Relaxed structures: SmScSi

In SmScSi, every Sc atom was replaced by La, Lu or Hf. Each began in the structure of SmScSi, and the atoms and the lattice relaxed within its symmetry.

SmHfSi (I4/mmm), spin-polarized, relaxed in PBEsol (VASP):
{"group": "I4/mmm", "cell": {"a": 4.139, "c": 15.912}, "sites": [["Hf", "4c", 0, 0.5, 0], ["Si", "4e", 0, 0, 0.3811], ["Sm", "4e", 0, 0, 0.1799]]}

SmLuSi (I4/mmm), held on the lattice of SmScSi, spin-polarized, relaxed in PBEsol (VASP):
{"group": "I4/mmm", "cell": {"a": 4.241, "c": 15.677}, "sites": [["Lu", "4c", 0, 0.5, 0], ["Si", "4e", 0, 0, 0.3746], ["Sm", "4e", 0, 0, 0.1807]]}
